Relaxed structures: CsSbCl6

Biaxial strain was applied to CsSbCl6 in the (0001) plane. Positive strain is tensile. Indices refer to the conventional cell of the ordered crystal (R-3). The atoms and the rest of the lattice relaxed, so that the only stress is the imposed one.

CsSbCl6 (R-3), relaxed in WC (GPAW):
{"group": "R-3", "cell": {"a": 9.784, "c": 8.846}, "sites": [["Cl", "18f", 0.0533, 0.2197, 0.6582], ["Cs", "3a", 0, 0, 0], ["Sb", "3b", 0, 0, 0.5]]}

CsSbCl6 (R-3), relaxed in r2SCAN+D3(BJ)-ATM (our DFT code):
{"group": "R-3", "cell": {"a": 9.59, "c": 8.916}, "sites": [["Cl", "18f", 0.0532, 0.2239, 0.6566], ["Cs", "3a", 0, 0, 0], ["Sb", "3b", 0, 0, 0.5]]}

CsSbCl6 (R-3), relaxed in mBEEF (VASP):
{"group": "R-3", "cell": {"a": 9.848, "c": 9.146}, "sites": [["Cl", "18f", 0.0565, 0.2189, 0.6521], ["Cs", "3a", 0, 0, 0], ["Sb", "3b", 0, 0, 0.5]]}

CsSbCl6 (R-3), relaxed in LDA (SIESTA):
{"group": "R-3", "cell": {"a": 9.26, "c": 8.611}, "sites": [["Cl", "18f", 0.0485, 0.2324, 0.6657], ["Cs", "3a", 0, 0, 0], ["Sb", "3b", 0, 0, 0.5]]}

CsSbCl6 (R-3), -2.4% biaxial strain in the (0001) plane, relaxed in r2SCAN (our DFT code):
{"group": "R-3", "cell": {"a": 9.506, "c": 9.083}, "sites": [["Cl", "18f", 0.0525, 0.225, 0.6543], ["Cs", "3a", 0, 0, 0], ["Sb", "3b", 0, 0, 0.5]]}

CsSbCl6 (R-3), -2.4% biaxial strain in the (0001) plane, relaxed in PBEsol (our DFT code):
{"group": "R-3", "cell": {"a": 9.484, "c": 8.933}, "sites": [["Cl", "18f", 0.0528, 0.2256, 0.6573], ["Cs", "3a", 0, 0, 0], ["Sb", "3b", 0, 0, 0.5]]}

CsSbCl6 (R-3), -2.4% biaxial strain in the (0001) plane, relaxed in WC (GPAW):
{"group": "R-3", "cell": {"a": 9.552, "c": 8.908}, "sites": [["Cl", "18f", 0.0526, 0.224, 0.6575], ["Cs", "3a", 0, 0, 0], ["Sb", "3b", 0, 0, 0.5]]}

CsSbCl6 (R-3), -2.4% biaxial strain in the (0001) plane, relaxed in r2SCAN+D3(BJ)-ATM (our DFT code):
{"group": "R-3", "cell": {"a": 9.363, "c": 8.996}, "sites": [["Cl", "18f", 0.052, 0.2277, 0.6558], ["Cs", "3a", 0, 0, 0], ["Sb", "3b", 0, 0, 0.5]]}

CsSbCl6 (R-3), -2.4% biaxial strain in the (0001) plane, relaxed in mBEEF (VASP):
{"group": "R-3", "cell": {"a": 9.611, "c": 9.27}, "sites": [["Cl", "18f", 0.0548, 0.2226, 0.6506], ["Cs", "3a", 0, 0, 0], ["Sb", "3b", 0, 0, 0.5]]}

CsSbCl6 (R-3), -2.4% biaxial strain in the (0001) plane, relaxed in LDA (SIESTA):
{"group": "R-3", "cell": {"a": 9.037, "c": 8.703}, "sites": [["Cl", "18f", 0.0477, 0.236, 0.6649], ["Cs", "3a", 0, 0, 0], ["Sb", "3b", 0, 0, 0.5]]}

CsSbCl6 (R-3), -1.2% biaxial strain in the (0001) plane, relaxed in r2SCAN (our DFT code):
{"group": "R-3", "cell": {"a": 9.623, "c": 9.038}, "sites": [["Cl", "18f", 0.053, 0.223, 0.6549], ["Cs", "3a", 0, 0, 0], ["Sb", "3b", 0, 0, 0.5]]}

CsSbCl6 (R-3), -1.2% biaxial strain in the (0001) plane, relaxed in PBEsol (our DFT code):
{"group": "R-3", "cell": {"a": 9.601, "c": 8.892}, "sites": [["Cl", "18f", 0.0534, 0.2235, 0.6578], ["Cs", "3a", 0, 0, 0], ["Sb", "3b", 0, 0, 0.5]]}

CsSbCl6 (R-3), -1.2% biaxial strain in the (0001) plane, relaxed in WC (GPAW):
{"group": "R-3", "cell": {"a": 9.669, "c": 8.875}, "sites": [["Cl", "18f", 0.053, 0.2218, 0.6579], ["Cs", "3a", 0, 0, 0], ["Sb", "3b", 0, 0, 0.5]]}

CsSbCl6 (R-3), -1.2% biaxial strain in the (0001) plane, relaxed in r2SCAN+D3(BJ)-ATM (our DFT code):
{"group": "R-3", "cell": {"a": 9.478, "c": 8.953}, "sites": [["Cl", "18f", 0.0526, 0.2258, 0.6563], ["Cs", "3a", 0, 0, 0], ["Sb", "3b", 0, 0, 0.5]]}

CsSbCl6 (R-3), -1.2% biaxial strain in the (0001) plane, relaxed in mBEEF (VASP):
{"group": "R-3", "cell": {"a": 9.73, "c": 9.204}, "sites": [["Cl", "18f", 0.0557, 0.2208, 0.6514], ["Cs", "3a", 0, 0, 0], ["Sb", "3b", 0, 0, 0.5]]}

CsSbCl6 (R-3), -1.2% biaxial strain in the (0001) plane, relaxed in LDA (SIESTA):
{"group": "R-3", "cell": {"a": 9.148, "c": 8.654}, "sites": [["Cl", "18f", 0.0481, 0.2342, 0.6653], ["Cs", "3a", 0, 0, 0], ["Sb", "3b", 0, 0, 0.5]]}

CsSbCl6 (R-3), +1.2% biaxial strain in the (0001) plane, relaxed in r2SCAN (our DFT code):
{"group": "R-3", "cell": {"a": 9.856, "c": 8.963}, "sites": [["Cl", "18f", 0.0539, 0.2189, 0.6557], ["Cs", "3a", 0, 0, 0], ["Sb", "3b", 0, 0, 0.5]]}

CsSbCl6 (R-3), +1.2% biaxial strain in the (0001) plane, relaxed in PBEsol (our DFT code):
{"group": "R-3", "cell": {"a": 9.834, "c": 8.821}, "sites": [["Cl", "18f", 0.0539, 0.2192, 0.6587], ["Cs", "3a", 0, 0, 0], ["Sb", "3b", 0, 0, 0.5]]}

CsSbCl6 (R-3), +1.2% biaxial strain in the (0001) plane, relaxed in WC (GPAW):
{"group": "R-3", "cell": {"a": 9.904, "c": 8.82}, "sites": [["Cl", "18f", 0.0534, 0.2174, 0.6585], ["Cs", "3a", 0, 0, 0], ["Sb", "3b", 0, 0, 0.5]]}

CsSbCl6 (R-3), +1.2% biaxial strain in the (0001) plane, relaxed in r2SCAN+D3(BJ)-ATM (our DFT code):
{"group": "R-3", "cell": {"a": 9.708, "c": 8.88}, "sites": [["Cl", "18f", 0.0536, 0.2219, 0.657], ["Cs", "3a", 0, 0, 0], ["Sb", "3b", 0, 0, 0.5]]}

CsSbCl6 (R-3), +1.2% biaxial strain in the (0001) plane, relaxed in mBEEF (VASP):
{"group": "R-3", "cell": {"a": 9.966, "c": 9.091}, "sites": [["Cl", "18f", 0.0572, 0.2171, 0.6528], ["Cs", "3a", 0, 0, 0], ["Sb", "3b", 0, 0, 0.5]]}

CsSbCl6 (R-3), +1.2% biaxial strain in the (0001) plane, relaxed in LDA (SIESTA):
{"group": "R-3", "cell": {"a": 9.371, "c": 8.569}, "sites": [["Cl", "18f", 0.0487, 0.2305, 0.666], ["Cs", "3a", 0, 0, 0], ["Sb", "3b", 0, 0, 0.5]]}

CsSbCl6 (R-3), +2.4% biaxial strain in the (0001) plane, relaxed in r2SCAN (our DFT code):
{"group": "R-3", "cell": {"a": 9.973, "c": 8.934}, "sites": [["Cl", "18f", 0.0542, 0.2169, 0.6561], ["Cs", "3a", 0, 0, 0], ["Sb", "3b", 0, 0, 0.5]]}

CsSbCl6 (R-3), +2.4% biaxial strain in the (0001) plane, relaxed in PBEsol (our DFT code):
{"group": "R-3", "cell": {"a": 9.95, "c": 8.792}, "sites": [["Cl", "18f", 0.0539, 0.217, 0.659], ["Cs", "3a", 0, 0, 0], ["Sb", "3b", 0, 0, 0.5]]}

CsSbCl6 (R-3), +2.4% biaxial strain in the (0001) plane, relaxed in WC (GPAW):
{"group": "R-3", "cell": {"a": 10.021, "c": 8.797}, "sites": [["Cl", "18f", 0.0535, 0.2152, 0.6588], ["Cs", "3a", 0, 0, 0], ["Sb", "3b", 0, 0, 0.5]]}

CsSbCl6 (R-3), +2.4% biaxial strain in the (0001) plane, relaxed in r2SCAN+D3(BJ)-ATM (our DFT code):
{"group": "R-3", "cell": {"a": 9.823, "c": 8.85}, "sites": [["Cl", "18f", 0.0541, 0.2199, 0.6573], ["Cs", "3a", 0, 0, 0], ["Sb", "3b", 0, 0, 0.5]]}

CsSbCl6 (R-3), +2.4% biaxial strain in the (0001) plane, relaxed in mBEEF (VASP):
{"group": "R-3", "cell": {"a": 10.084, "c": 9.042}, "sites": [["Cl", "18f", 0.0575, 0.2151, 0.6534], ["Cs", "3a", 0, 0, 0], ["Sb", "3b", 0, 0, 0.5]]}

CsSbCl6 (R-3), +2.4% biaxial strain in the (0001) plane, relaxed in LDA (SIESTA):
{"group": "R-3", "cell": {"a": 9.482, "c": 8.533}, "sites": [["Cl", "18f", 0.0488, 0.2285, 0.6663], ["Cs", "3a", 0, 0, 0], ["Sb", "3b", 0, 0, 0.5]]}

CsSbCl6 (R-3), +2.4% biaxial strain in the (0001) plane, other dimensions held, relaxed in r2SCAN (our DFT code):
{"group": "R-3", "cell": {"a": 9.973, "c": 8.999}, "sites": [["Cl", "18f", 0.0541, 0.2167, 0.6552], ["Cs", "3a", 0, 0, 0], ["Sb", "3b", 0, 0, 0.5]]}

CsSbCl6 (R-3), +2.4% biaxial strain in the (0001) plane, other dimensions held, relaxed in PBEsol (our DFT code):
{"group": "R-3", "cell": {"a": 9.95, "c": 8.853}, "sites": [["Cl", "18f", 0.0539, 0.2169, 0.6581], ["Cs", "3a", 0, 0, 0], ["Sb", "3b", 0, 0, 0.5]]}

CsSbCl6 (R-3), +2.4% biaxial strain in the (0001) plane, other dimensions held, relaxed in WC (GPAW):
{"group": "R-3", "cell": {"a": 10.021, "c": 8.847}, "sites": [["Cl", "18f", 0.0534, 0.2151, 0.6581], ["Cs", "3a", 0, 0, 0], ["Sb", "3b", 0, 0, 0.5]]}

CsSbCl6 (R-3), +2.4% biaxial strain in the (0001) plane, other dimensions held, relaxed in r2SCAN+D3(BJ)-ATM (our DFT code):
{"group": "R-3", "cell": {"a": 9.823, "c": 8.916}, "sites": [["Cl", "18f", 0.0541, 0.2198, 0.6564], ["Cs", "3a", 0, 0, 0], ["Sb", "3b", 0, 0, 0.5]]}

CsSbCl6 (R-3), +2.4% biaxial strain in the (0001) plane, other dimensions held, relaxed in mBEEF (VASP):
{"group": "R-3", "cell": {"a": 10.084, "c": 9.145}, "sites": [["Cl", "18f", 0.0564, 0.2146, 0.6521], ["Cs", "3a", 0, 0, 0], ["Sb", "3b", 0, 0, 0.5]]}

CsSbCl6 (R-3), +2.4% biaxial strain in the (0001) plane, other dimensions held, relaxed in LDA (SIESTA):
{"group": "R-3", "cell": {"a": 9.482, "c": 8.61}, "sites": [["Cl", "18f", 0.0487, 0.2282, 0.6653], ["Cs", "3a", 0, 0, 0], ["Sb", "3b", 0, 0, 0.5]]}
